Relaxed structures: Ga8PAs6Sb

The amount of Ge in Ga8PAs6Sb was varied, by putting it in place of one As atom (site 4 of 6) in cells of 32 and 16 atoms. In each cell the atoms and the lattice relaxed.

Ga8PAs6Sb (Cm), relaxed in PBEsol:
{"group": "Cm", "cell": {"a": 26.359, "b": 4.027, "c": 6.963, "beta": 94.99}, "sites": [["As", "2a", 0.0302, 0.5, 0.844], ["As", "2a", 0.1578, 0, 0.7249], ["As", "2a", 0.16, 0.5, 0.214], ["As", "2a", 0.2795, 0.5, 0.5933], ["As", "2a", 0.4031, 0, 0.469], ["As", "2a", 0.4041, 0.5, 0.9662], ["Ga", "2a", 0.1243, 0.5, 0.8737], ["Ga", "2a", 0.1321, 0, 0.3779], ["Ga", "2a", 0.2514, 0, 0.7609], ["Ga", "2a", 0.2533, 0.5, 0.2408], ["Ga", "2a", 0.3724, 0.5, 0.6246], ["Ga", "2a", 0.3732, 0, 0.1232], ["Ga", "2a", 0.4959, 0, 0.511], ["Ga", "2a", 0.4973, 0.5, 0.988], ["P", "2a", 0.2828, 0, 0.0942], ["Sb", "2a", 0.0327, 0, 0.3444]]}

Ga8PAs6Sb (Cm), relaxed in HSE06:
{"group": "Cm", "cell": {"a": 26.479, "b": 4.043, "c": 6.995, "beta": 95.02}, "sites": [["As", "2a", 0.0959, 0, 0.0337], ["As", "2a", 0.0969, 0.5, 0.5309], ["As", "2a", 0.2203, 0, 0.4065], ["As", "2a", 0.3401, 0, 0.7854], ["As", "2a", 0.3422, 0.5, 0.2756], ["As", "2a", 0.4697, 0, 0.1561], ["Ga", "2a", 0.0026, 0, 0.0121], ["Ga", "2a", 0.004, 0.5, 0.4891], ["Ga", "2a", 0.1268, 0.5, 0.8768], ["Ga", "2a", 0.1275, 0, 0.3753], ["Ga", "2a", 0.2468, 0, 0.7586], ["Ga", "2a", 0.2486, 0.5, 0.2398], ["Ga", "2a", 0.3683, 0.5, 0.6223], ["Ga", "2a", 0.3754, 0, 0.1261], ["P", "2a", 0.2174, 0.5, 0.906], ["Sb", "2a", 0.4675, 0.5, 0.6557]]}

Ge substituting for As (site 4 of 6) in Ga8PAs6Sb (Cm), 8.33% Ge, relaxed in r2SCAN:
32
Lattice="-0.6323 -3.9972 6.985 0.632 -3.997 -6.9849 13.2632 1.9989 -0.029" pbc="T T T"
Ga 7.219 -1.999 -5.266
Sb 1.299 -3.998 -4.593
Ga 3.918 -3.99 -4.347
As 11.03 -3.993 -3.739
Ga 13.43 -4.006 -3.43
Ga 13.438 0.009 -3.425
Ge 7.675 -1.998 -2.881
Ga 10.061 -1.997 -2.638
As 4.368 -4.01 -1.931
Ga 6.835 -3.95 -1.687
Ga 6.837 -0.046 -1.686
As 0.891 -5.997 -1.093
As 0.912 -1.997 -1.09
Ga 3.366 -5.997 -0.884
Ga 3.401 -1.998 -0.89
As 10.725 -5.997 -0.264
As 10.746 -1.997 -0.266
Ga 13.177 -1.995 -0.111
P 7.43 -4.007 0.631
P 7.43 0.01 0.631
Ga 9.801 -3.988 0.838
Ga 9.798 -0.008 0.837
As 4.124 -5.997 1.466
As 4.127 -1.997 1.484
Ga 6.588 -1.998 1.674
Sb 0.689 -3.996 2.39
Ga 3.301 -4.004 2.64
As 10.404 -4 3.248
As 7.033 -1.999 4.134
Ga 9.462 -1.999 4.339
As 3.74 -3.985 5.056
Ga 12.534 -2.001 6.869

Ge substituting for As (site 4 of 6) in Ga8PAs6Sb (Cm), 8.33% Ge, relaxed in PBEsol:
32
Lattice="-0.6289 -3.9917 6.9661 0.6287 -3.9914 -6.966 13.2341 1.9961 -0.0252" pbc="T T T"
Ga 7.205 -1.996 -5.256
Sb 1.302 -3.992 -4.579
Ga 3.915 -3.984 -4.333
As 11.001 -3.986 -3.725
Ga 13.399 -4.001 -3.424
Ga 13.408 0.01 -3.418
Ge 7.647 -1.996 -2.872
Ga 10.033 -1.994 -2.629
As 4.36 -4.006 -1.921
Ga 6.823 -3.946 -1.678
Ga 6.826 -0.046 -1.677
As 0.885 -5.988 -1.089
As 0.912 -1.994 -1.085
Ga 3.351 -5.988 -0.882
Ga 3.392 -1.995 -0.889
As 10.697 -5.989 -0.259
As 10.72 -1.994 -0.262
Ga 13.147 -1.991 -0.105
P 7.414 -4.002 0.633
P 7.413 0.011 0.633
Ga 9.778 -3.982 0.84
Ga 9.774 -0.009 0.839
As 4.119 -5.99 1.458
As 4.12 -1.994 1.478
Ga 6.578 -1.995 1.67
Sb 0.699 -3.991 2.386
Ga 3.304 -3.999 2.635
As 10.379 -3.996 3.243
As 7.01 -1.996 4.126
Ga 9.438 -1.996 4.328
As 3.737 -3.978 5.047
Ga 12.505 -1.999 6.855

Ge substituting for As (site 4 of 6) in Ga8PAs6Sb (Cm), 8.33% Ge, relaxed in HSE06:
32
Lattice="-0.6265 -4.0147 6.9825 0.6247 -4.0164 -6.9836 13.3176 2.0107 -0.0114" pbc="T T T"
Ga 7.236 -2.008 -5.262
Sb 1.299 -4.017 -4.589
Ga 3.922 -4.008 -4.343
As 11.073 -4.011 -3.723
Ga 13.48 -4.022 -3.42
Ga 13.488 0.012 -3.414
Ge 7.706 -2.006 -2.863
Ga 10.1 -2.005 -2.628
As 4.382 -4.028 -1.922
Ga 6.858 -3.973 -1.683
Ga 6.862 -0.04 -1.681
As 0.895 -6.025 -1.091
As 0.919 -2.006 -1.087
Ga 3.376 -6.024 -0.882
Ga 3.414 -2.006 -0.886
As 10.768 -6.023 -0.248
As 10.792 -2.004 -0.249
Ga 13.229 -2.001 -0.094
P 7.461 -4.023 0.642
P 7.461 0.011 0.642
Ga 9.837 -4.005 0.849
Ga 9.834 -0.006 0.849
As 4.14 -6.024 1.471
As 4.145 -2.005 1.491
Ga 6.615 -2.005 1.681
Sb 0.698 -4.014 2.394
Ga 3.313 -4.021 2.642
As 10.453 -4.015 3.262
As 7.068 -2.006 4.144
Ga 9.505 -2.005 4.348
As 3.762 -4.001 5.064
Ga 12.592 -2.007 6.883

Ge substituting for As (site 4 of 6) in Ga8PAs6Sb (Cm), 16.7% Ge, relaxed in r2SCAN:
16
Lattice="0 3.9748 0 -0.638 0 7.0121 13.3026 -1.9874 -0.0367" pbc="T T T"
P 7.446 0 0.625
Ga 9.821 0 0.833
As 4.142 1.987 1.469
Ga 6.617 1.987 1.707
Sb 0.692 0 2.396
Ga 3.316 0 2.648
As 10.436 0 3.244
Ga 12.835 0 3.578
Ge 7.062 1.987 4.115
Ga 9.472 1.987 4.351
As 3.741 0 5.073
Ga 6.211 0 5.332
As 0.261 1.987 5.917
Ga 2.747 1.987 6.122
As 10.129 1.987 6.733
Ga 12.562 1.987 6.902

Ge substituting for As (site 4 of 6) in Ga8PAs6Sb (Cm), 16.7% Ge, relaxed in PBEsol:
16
Lattice="0 3.9619 0 -0.6371 0 7.0049 13.2755 -1.9809 -0.0373" pbc="T T T"
P 7.43 0 0.625
Ga 9.797 0 0.833
As 4.138 1.981 1.461
Ga 6.608 1.981 1.702
Sb 0.702 0 2.392
Ga 3.32 0 2.649
As 10.408 0 3.238
Ga 12.804 0 3.574
Ge 7.034 1.981 4.109
Ga 9.445 1.981 4.347
As 3.741 0 5.07
Ga 6.206 0 5.331
As 0.261 1.981 5.912
Ga 2.738 1.981 6.113
As 10.104 1.981 6.723
Ga 12.532 1.981 6.897

Ge substituting for As (site 4 of 6) in Ga8PAs6Sb (Cm), 16.7% Ge, relaxed in HSE06 (doubtful: the k-mesh, or the interpolation on it, may be too coarse):
16
Lattice="0 3.9815 0 -0.6476 0 7.0327 13.3643 -1.9907 -0.0494" pbc="T T T"
P 7.485 0 0.625
Ga 9.871 0 0.826
As 4.156 1.991 1.47
Ga 6.637 1.991 1.693
Sb 0.699 0 2.399
Ga 3.328 0 2.652
As 10.49 0 3.243
Ga 12.894 0 3.574
Ge 7.107 1.991 4.111
Ga 9.527 1.991 4.352
As 3.741 0 5.087
Ga 6.209 0 5.355
As 0.255 1.991 5.934
Ga 2.746 1.991 6.138
As 10.173 1.991 6.745
Ga 12.613 1.991 6.912
